Relaxed structures: ZrNi2Si2

In ZrNi2Si2, one Ni atom in 10 was replaced by Mg or Pb. All runs used one cell of 25 atoms, in which the atoms and the lattice relaxed.

ZrNi2Si2 (I4/mmm), relaxed in SOGGA (VASP):
{"group": "I4/mmm", "cell": {"a": 3.719, "c": 9.631}, "sites": [["Ni", "4d", 0, 0.5, 0.25], ["Si", "4e", 0, 0, 0.3802], ["Zr", "2a", 0, 0, 0]]}

Mg substituting for Ni in ZrNi2Si2 (I4/mmm), 1 in 10, relaxed in r2SCAN (our DFT code):
{"group": "I-4", "cell": {"a": 8.386, "c": 9.865}, "sites": [["Mg", "2c", 0, 0.5, 0.25], ["Ni", "2d", 0, 0.5, 0.75], ["Ni", "8g", 0.0983, 0.2037, 0.2534], ["Ni", "8g", 0.1004, 0.1974, 0.7475], ["Si", "4e", 0, 0, 0.3813], ["Si", "8g", 0.1011, 0.703, 0.8734], ["Si", "8g", 0.1057, 0.7136, 0.1086], ["Zr", "2a", 0, 0, 0], ["Zr", "8g", 0.0973, 0.6981, 0.5049]]}

Mg substituting for Ni in ZrNi2Si2 (I4/mmm), 1 in 10, relaxed in PBEsol (our DFT code):
{"group": "I-4", "cell": {"a": 8.341, "c": 9.855}, "sites": [["Mg", "2c", 0, 0.5, 0.25], ["Ni", "2d", 0, 0.5, 0.75], ["Ni", "8g", 0.0984, 0.2035, 0.2533], ["Ni", "8g", 0.1004, 0.1975, 0.7472], ["Si", "4e", 0, 0, 0.3818], ["Si", "8g", 0.1008, 0.703, 0.8741], ["Si", "8g", 0.1057, 0.7138, 0.1085], ["Zr", "2a", 0, 0, 0], ["Zr", "8g", 0.0974, 0.6981, 0.5046]]}

Mg substituting for Ni in ZrNi2Si2 (I4/mmm), 1 in 10, relaxed in SOGGA (VASP):
{"group": "I-4", "cell": {"a": 8.314, "c": 9.855}, "sites": [["Mg", "2c", 0, 0.5, 0.25], ["Ni", "2d", 0, 0.5, 0.75], ["Ni", "8g", 0.0984, 0.2032, 0.2532], ["Ni", "8g", 0.1005, 0.1975, 0.7472], ["Si", "4e", 0, 0, 0.3821], ["Si", "8g", 0.1007, 0.703, 0.8745], ["Si", "8g", 0.1058, 0.7139, 0.1083], ["Zr", "2a", 0, 0, 0], ["Zr", "8g", 0.0973, 0.698, 0.5045]]}

Mg substituting for Ni in ZrNi2Si2 (I4/mmm), 1 in 10, relaxed in HSE06 (our DFT code):
{"group": "I-4", "cell": {"a": 8.394, "c": 9.801}, "sites": [["Mg", "2c", 0, 0.5, 0.25], ["Ni", "2d", 0, 0.5, 0.75], ["Ni", "8g", 0.0979, 0.2053, 0.2538], ["Ni", "8g", 0.1002, 0.1971, 0.7477], ["Si", "4e", 0, 0, 0.3804], ["Si", "8g", 0.1014, 0.7032, 0.8717], ["Si", "8g", 0.1059, 0.7143, 0.108], ["Zr", "2a", 0, 0, 0], ["Zr", "8g", 0.0974, 0.6984, 0.5057]]}

Pb substituting for Ni in ZrNi2Si2 (I4/mmm), 1 in 10, relaxed in r2SCAN (our DFT code):
{"group": "I-4", "cell": {"a": 8.471, "c": 9.897}, "sites": [["Ni", "2d", 0, 0.5, 0.75], ["Ni", "8g", 0.098, 0.1995, 0.7455], ["Ni", "8g", 0.0991, 0.2003, 0.2526], ["Pb", "2c", 0, 0.5, 0.25], ["Si", "4e", 0, 0, 0.381], ["Si", "8g", 0.1003, 0.7011, 0.8729], ["Si", "8g", 0.113, 0.7261, 0.1064], ["Zr", "2a", 0, 0, 0], ["Zr", "8g", 0.0954, 0.7003, 0.5062]]}

Pb substituting for Ni in ZrNi2Si2 (I4/mmm), 1 in 10, relaxed in PBEsol (our DFT code):
{"group": "I-4", "cell": {"a": 8.422, "c": 9.888}, "sites": [["Ni", "2d", 0, 0.5, 0.75], ["Ni", "8g", 0.0982, 0.1994, 0.7447], ["Ni", "8g", 0.0992, 0.2001, 0.2525], ["Pb", "2c", 0, 0.5, 0.25], ["Si", "4e", 0, 0, 0.3816], ["Si", "8g", 0.0996, 0.7011, 0.8734], ["Si", "8g", 0.1134, 0.7265, 0.1062], ["Zr", "2a", 0, 0, 0], ["Zr", "8g", 0.0955, 0.6998, 0.5054]]}

Pb substituting for Ni in ZrNi2Si2 (I4/mmm), 1 in 10, relaxed in SOGGA (VASP):
{"group": "I-4", "cell": {"a": 8.389, "c": 9.889}, "sites": [["Ni", "2d", 0, 0.5, 0.75], ["Ni", "8g", 0.0985, 0.1993, 0.7447], ["Ni", "8g", 0.0991, 0.2002, 0.2525], ["Pb", "2c", 0, 0.5, 0.25], ["Si", "4e", 0, 0, 0.3819], ["Si", "8g", 0.0995, 0.7012, 0.8738], ["Si", "8g", 0.1131, 0.726, 0.106], ["Zr", "2a", 0, 0, 0], ["Zr", "8g", 0.0955, 0.6995, 0.5051]]}

Pb substituting for Ni in ZrNi2Si2 (I4/mmm), 1 in 10, relaxed in HSE06 (our DFT code):
{"group": "I-4", "cell": {"a": 8.47, "c": 9.839}, "sites": [["Ni", "2d", 0, 0.5, 0.75], ["Ni", "8g", 0.0974, 0.1995, 0.7459], ["Ni", "8g", 0.0984, 0.2024, 0.2524], ["Pb", "2c", 0, 0.5, 0.25], ["Si", "4e", 0, 0, 0.3801], ["Si", "8g", 0.1008, 0.7011, 0.8717], ["Si", "8g", 0.1133, 0.7265, 0.1065], ["Zr", "2a", 0, 0, 0], ["Zr", "8g", 0.0955, 0.7004, 0.5063]]}
